Relaxed structures: MgZn2WN4

Films of MgZn2WN4 with (100) faces were cut to different thicknesses. Each has the bulk's composition, and bare surfaces. Indices refer to the conventional cell of the ordered crystal (I-42m). On the tetragonal axes of the simpler crystal in which Mg and W aren't told apart, (100) is of the type {110}. The in-plane lattice was held at the bulk's, and all atoms relaxed.

MgZn2WN4 (I-42m), relaxed in HSE06:
{"group": "I-42m", "cell": {"a": 4.704, "c": 9.0}, "sites": [["Mg", "2a", 0, 0, 0], ["N", "8i", 0.2295, 0.2295, 0.6184], ["W", "2b", 0, 0, 0.5], ["Zn", "4d", 0, 0.5, 0.25]]}

The (100) surface of MgZn2WN4 (I-42m), 4.7 Å film, relaxed in HSE06:
16
Lattice="4.7035 0 0 0 9.0011 0 0 0 17.5122" pbc="T T F"
N 1.411 1.125 6.567
N 3.292 7.876 6.567
W 2.352 0 7.59
Mg 2.352 4.501 7.597
Zn 0.207 1.916 7.787
Zn 4.496 7.086 7.787
N 1.103 3.445 8.671
N 3.6 5.556 8.671
N 3.455 1.055 8.841
N 1.249 7.946 8.841
Zn 2.559 2.585 9.725
Zn 2.145 6.416 9.725
Mg 0 0 9.916
W 0 4.501 9.922
N 3.763 3.376 10.945
N 0.94 5.625 10.945

The (100) surface of MgZn2WN4 (I-42m), 4.7 Å film, relaxed in PBEsol:
16
Lattice="4.6945 0 0 0 8.9081 0 0 0 17.5122" pbc="T T F"
N 1.4 1.134 6.562
N 3.295 7.774 6.562
W 2.347 0 7.603
Mg 2.347 4.454 7.553
Zn 0.202 1.872 7.804
Zn 4.493 7.036 7.804
N 1.1 3.403 8.663
N 3.594 5.505 8.663
N 3.447 1.051 8.849
N 1.247 7.857 8.849
Zn 2.549 2.582 9.708
Zn 2.145 6.326 9.708
W 0 4.454 9.909
Mg 0 0 9.959
N 3.747 3.32 10.95
N 0.948 5.588 10.95

The (100) surface of MgZn2WN4 (I-42m), 4.7 Å film, relaxed in r2SCAN:
16
Lattice="4.6988 0 0 0 8.9651 0 0 0 17.5122" pbc="T T F"
N 1.406 1.138 6.568
N 3.292 7.827 6.568
W 2.349 0 7.596
Mg 2.349 4.483 7.56
Zn 0.206 1.899 7.803
Zn 4.492 7.066 7.803
N 1.107 3.433 8.665
N 3.591 5.532 8.665
N 3.457 1.05 8.847
N 1.242 7.916 8.847
Zn 2.556 2.583 9.71
Zn 2.143 6.382 9.71
W 0 4.483 9.916
Mg 0 0 9.952
N 3.756 3.344 10.944
N 0.943 5.621 10.944

The (100) surface of MgZn2WN4 (I-42m), 7.0 Å film, relaxed in HSE06:
24
Lattice="4.7035 0 0 0 9.0011 0 0 0 19.8596" pbc="T T F"
N 1.416 1.157 6.473
N 3.287 7.845 6.473
W 2.352 0 7.484
Zn 0.182 1.867 7.675
Zn 4.522 7.134 7.675
Mg 2.352 4.501 7.787
N 3.46 1.092 8.682
N 1.243 7.909 8.682
N 1.048 3.447 8.809
N 3.656 5.554 8.809
Mg 0 0 9.93
Zn 2.352 2.142 9.93
W 0 4.501 9.93
Zn 2.352 6.859 9.93
N 3.656 3.447 11.05
N 1.048 5.554 11.05
N 1.243 1.092 11.177
N 3.46 7.909 11.177
Mg 2.352 4.501 12.072
Zn 4.522 1.867 12.185
Zn 0.182 7.134 12.185
W 2.352 0 12.376
N 3.287 1.157 13.386
N 1.416 7.845 13.386

The (100) surface of MgZn2WN4 (I-42m), 7.0 Å film, relaxed in PBEsol:
24
Lattice="4.6945 0 0 0 8.9081 0 0 0 19.8596" pbc="T T F"
N 1.393 1.152 6.473
N 3.302 7.756 6.473
W 2.347 0 7.5
Zn 0.19 1.849 7.698
Zn 4.505 7.059 7.698
Mg 2.347 4.454 7.753
N 3.448 1.1 8.692
N 1.246 7.808 8.692
N 1.052 3.39 8.805
N 3.642 5.518 8.805
Mg 0 0 9.93
Zn 2.347 2.154 9.93
W 0 4.454 9.93
Zn 2.347 6.754 9.93
N 3.642 3.39 11.055
N 1.052 5.518 11.055
N 1.246 1.1 11.168
N 3.448 7.808 11.168
Mg 2.347 4.454 12.106
Zn 4.505 1.849 12.161
Zn 0.19 7.059 12.161
W 2.347 0 12.359
N 3.302 1.152 13.387
N 1.393 7.756 13.387

The (100) surface of MgZn2WN4 (I-42m), 7.0 Å film, relaxed in r2SCAN:
24
Lattice="4.6988 0 0 0 8.9651 0 0 0 19.8596" pbc="T T F"
N 1.403 1.162 6.477
N 3.295 7.803 6.477
W 2.349 0 7.492
Zn 0.187 1.866 7.693
Zn 4.512 7.099 7.693
Mg 2.349 4.483 7.754
N 3.457 1.097 8.691
N 1.242 7.868 8.691
N 1.056 3.424 8.805
N 3.643 5.541 8.805
Mg 0 0 9.93
Zn 2.349 2.154 9.93
W 0 4.483 9.93
Zn 2.349 6.811 9.93
N 3.643 3.424 11.054
N 1.056 5.541 11.054
N 1.242 1.097 11.169
N 3.457 7.868 11.169
Mg 2.349 4.483 12.105
Zn 4.512 1.866 12.167
Zn 0.187 7.099 12.167
W 2.349 0 12.368
N 3.295 1.162 13.383
N 1.403 7.803 13.383

The (100) surface of MgZn2WN4 (I-42m), 9.4 Å film, relaxed in HSE06:
32
Lattice="4.7035 0 0 0 9.0011 0 0 0 22.2069" pbc="T T F"
N 1.428 1.164 6.485
N 3.275 7.837 6.485
W 2.352 0 7.497
Zn 0.183 1.859 7.689
Zn 4.52 7.142 7.689
Mg 2.352 4.501 7.754
N 3.472 1.062 8.709
N 1.232 7.939 8.709
N 1.055 3.434 8.776
N 3.649 5.567 8.776
Zn 2.384 2.194 9.898
W 0 4.501 9.897
Zn 2.319 6.807 9.898
Mg 0 0 9.97
N 3.635 3.431 10.965
N 1.068 5.57 10.965
N 1.283 1.07 11.242
N 3.42 7.932 11.242
Mg 2.352 4.501 12.237
W 2.352 0 12.31
Zn 0.032 2.307 12.309
Zn 4.671 6.694 12.309
N 3.406 1.067 13.431
N 1.297 7.934 13.431
N 1.12 3.438 13.498
N 3.583 5.563 13.498
Mg 0 0 14.453
Zn 2.535 2.641 14.517
Zn 2.169 6.36 14.517
W 0 4.501 14.71
N 3.78 3.336 15.722
N 0.924 5.665 15.722

The (100) surface of MgZn2WN4 (I-42m), 9.4 Å film, relaxed in PBEsol:
32
Lattice="4.6945 0 0 0 8.9081 0 0 0 22.2069" pbc="T T F"
N 1.406 1.163 6.481
N 3.289 7.746 6.481
W 2.347 0 7.511
Zn 0.189 1.834 7.712
Mg 2.347 4.454 7.725
Zn 4.505 7.074 7.712
N 3.46 1.068 8.718
N 1.235 7.84 8.718
N 1.06 3.381 8.779
N 3.635 5.527 8.779
Zn 2.367 2.185 9.902
W 0 4.454 9.902
Zn 2.328 6.723 9.902
Mg 0 0 9.979
N 3.625 3.371 10.976
N 1.069 5.537 10.976
N 1.278 1.083 11.231
N 3.417 7.825 11.231
Mg 2.347 4.454 12.228
W 2.347 0 12.304
Zn 0.02 2.269 12.304
Zn 4.675 6.639 12.304
N 3.407 1.073 13.428
N 1.288 7.835 13.428
N 1.112 3.386 13.489
N 3.582 5.522 13.489
Mg 0 0 14.482
Zn 2.536 2.62 14.495
Zn 2.158 6.288 14.495
W 0 4.454 14.696
N 3.753 3.291 15.726
N 0.941 5.617 15.726

The (100) surface of MgZn2WN4 (I-42m), 9.4 Å film, relaxed in r2SCAN:
32
Lattice="4.6988 0 0 0 8.9651 0 0 0 22.2069" pbc="T T F"
N 1.417 1.171 6.488
N 3.282 7.794 6.488
W 2.349 0 7.504
Zn 0.187 1.853 7.707
Mg 2.349 4.483 7.722
Zn 4.511 7.113 7.707
N 3.469 1.065 8.718
N 1.23 7.9 8.718
N 1.064 3.414 8.776
N 3.635 5.551 8.776
Zn 2.376 2.194 9.901
W 0 4.483 9.898
Zn 2.323 6.771 9.901
Mg 0 0 9.979
N 3.63 3.404 10.973
N 1.069 5.561 10.973
N 1.28 1.079 11.234
N 3.418 7.886 11.234
Mg 2.349 4.483 12.228
W 2.349 0 12.309
Zn 0.027 2.289 12.306
Zn 4.672 6.676 12.306
N 3.414 1.069 13.431
N 1.285 7.896 13.431
N 1.119 3.418 13.489
N 3.58 5.547 13.489
Mg 0 0 14.485
Zn 2.537 2.63 14.5
Zn 2.162 6.335 14.5
W 0 4.483 14.703
N 3.766 3.311 15.719
N 0.933 5.654 15.719

The (100) surface of MgZn2WN4 (I-42m), 11.7 Å film, relaxed in HSE06:
40
Lattice="4.7035 0 0 0 9.0011 0 0 0 24.5542" pbc="T T F"
N 1.425 1.161 6.481
N 3.278 7.84 6.481
W 2.352 0 7.494
Zn 0.182 1.861 7.683
Zn 4.521 7.14 7.683
Mg 2.352 4.501 7.763
N 3.469 1.071 8.702
N 1.235 7.93 8.702
N 1.048 3.435 8.781
N 3.655 5.566 8.781
Zn 2.382 2.2 9.898
W 0 4.501 9.906
Zn 2.321 6.801 9.898
Mg 0 0 9.956
N 3.623 3.453 10.985
N 1.081 5.548 10.985
N 1.277 1.086 11.212
N 3.426 7.915 11.212
W 2.352 0 12.277
Zn 0 2.262 12.277
Mg 2.352 4.501 12.277
Zn 0 6.739 12.277
N 3.426 1.086 13.342
N 1.277 7.915 13.342
N 1.081 3.453 13.569
N 3.623 5.548 13.569
Mg 0 0 14.598
W 0 4.501 14.649
Zn 2.321 2.2 14.657
Zn 2.382 6.801 14.657
N 3.655 3.435 15.774
N 1.048 5.566 15.774
N 1.235 1.071 15.852
N 3.469 7.93 15.852
Mg 2.352 4.501 16.791
Zn 4.521 1.861 16.872
Zn 0.182 7.14 16.872
W 2.352 0 17.061
N 3.278 1.161 18.074
N 1.425 7.84 18.074

The (100) surface of MgZn2WN4 (I-42m), 11.7 Å film, relaxed in PBEsol:
40
Lattice="4.6945 0 0 0 8.9081 0 0 0 24.5542" pbc="T T F"
N 1.402 1.158 6.479
N 3.292 7.75 6.479
W 2.347 0 7.51
Zn 0.188 1.835 7.707
Mg 2.347 4.454 7.736
Zn 4.506 7.073 7.707
N 3.456 1.077 8.714
N 1.238 7.831 8.714
N 1.053 3.381 8.784
N 3.641 5.527 8.784
Zn 2.367 2.193 9.905
W 0 4.454 9.911
Zn 2.328 6.715 9.905
Mg 0 0 9.967
N 3.611 3.395 10.995
N 1.084 5.513 10.995
N 1.27 1.094 11.208
N 3.424 7.814 11.208
W 2.347 0 12.277
Zn 0 2.243 12.277
Mg 2.347 4.454 12.277
Zn 0 6.665 12.277
N 3.424 1.094 13.346
N 1.27 7.814 13.346
N 1.084 3.395 13.559
N 3.611 5.513 13.559
Mg 0 0 14.588
Zn 2.328 2.193 14.65
W 0 4.454 14.643
Zn 2.367 6.715 14.65
N 1.238 1.077 15.84
N 3.641 3.381 15.771
N 1.053 5.527 15.771
N 3.456 7.831 15.84
Zn 4.506 1.835 16.847
Mg 2.347 4.454 16.819
Zn 0.188 7.073 16.847
W 2.347 0 17.044
N 3.292 1.158 18.075
N 1.402 7.75 18.075

The (100) surface of MgZn2WN4 (I-42m), 11.7 Å film, relaxed in r2SCAN:
40
Lattice="4.6988 0 0 0 8.9651 0 0 0 24.5542" pbc="T T F"
N 1.413 1.167 6.484
N 3.286 7.798 6.484
W 2.349 0 7.502
Zn 0.186 1.855 7.701
Mg 2.349 4.483 7.732
Zn 4.512 7.11 7.701
N 3.465 1.074 8.712
N 1.234 7.891 8.712
N 1.058 3.414 8.781
N 3.641 5.551 8.781
Zn 2.375 2.201 9.902
W 0 4.483 9.907
Zn 2.324 6.764 9.902
Mg 0 0 9.964
N 3.616 3.427 10.992
N 1.083 5.538 10.992
N 1.272 1.092 11.208
N 3.427 7.873 11.208
W 2.349 0 12.277
Zn 0 2.255 12.277
Mg 2.349 4.483 12.277
Zn 0 6.71 12.277
N 3.427 1.092 13.346
N 1.272 7.873 13.346
N 1.083 3.427 13.562
N 3.616 5.538 13.562
Mg 0 0 14.59
W 0 4.483 14.647
Zn 2.324 2.201 14.652
Zn 2.375 6.764 14.652
N 1.234 1.074 15.842
N 3.641 3.414 15.774
N 1.058 5.551 15.774
N 3.465 7.891 15.842
Mg 2.349 4.483 16.823
Zn 4.512 1.855 16.853
Zn 0.186 7.11 16.853
W 2.349 0 17.052
N 3.286 1.167 18.07
N 1.413 7.798 18.07
